Crystal record: LaAl2Sn2 (I4/mmm)

LaAl2Sn2 was built from LaAl2Si2 (I4/mmm) by replacing Si by Sn.

Method
Structure relaxed by r2SCAN in our DFT code. Also run on that structure: PBEsol+SOC (VASP). Relaxed separately: the hybrid HSE06 (our DFT code) and PBEsol (our DFT code).

Computing times, on virtual CPUs of a shared AMD EPYC server
Method | k-points | One run
r2SCAN (our DFT code) | 9×9×9 | 40 s on 1 CPU
r2SCAN (VASP) | 9×9×9 | not given
PBEsol (our DFT code) | 9×9×9 | 37 s on 1 CPU
PBEsol+SOC (VASP) | 9×9×9 | not given
LAK (VASP) | 9×9×9 | not given
OFR2 (VASP) | 9×9×9 | not given
HISS (our DFT code) | 7×7×7 | 32 s on 4 CPUs
HSE06 (our DFT code) | 7×7×7 | 32 s on 4 CPUs
One run is the wall time to compute the 5-atom cell from scratch, at fixed geometry with those k-points, plus any analysis of its bands, orbitals and charges, which differs between methods.

HSE06 tends to make a metal's bands too wide and its moments too large, so a GGA is often nearer to measurement. The density of states is a broadened average over interpolated bands, and can be 20% or more from the value at the Fermi level itself.

Structure
data_LaAl2Sn2
_symmetry_space_group_name_H-M 'I4/mmm'
_symmetry_Int_Tables_number 139
_cell_length_a 4.227
_cell_length_b 4.227
_cell_length_c 14.14
_cell_angle_alpha 90
_cell_angle_beta 90
_cell_angle_gamma 90
loop_
_atom_site_label
_atom_site_fract_x
_atom_site_fract_y
_atom_site_fract_z
Al1 0 0.5 0.25
Sn1 0 0 0.3807
La1 0 0 0

Properties
Formation energy (eV/atom): r2SCAN gives −0.245, HSE06 gives −0.248, PBEsol gives −0.253
Volume per atom (Å³): r2SCAN gives 25.27, HSE06 gives 25.05, PBEsol gives 24.39
Density of states at E_F (states/eV per atom): r2SCAN gives 0.56, HSE06 gives 0.54, PBEsol gives 0.61, PBEsol+SOC gives 0.63
Highest phonon at Γ (cm⁻¹): HSE06 gives 262, PBEsol gives 250

It has no band gap in r2SCAN. It has none in HISS or HSE06 either.

Stability
At 0 K, r2SCAN finds it unstable against strain.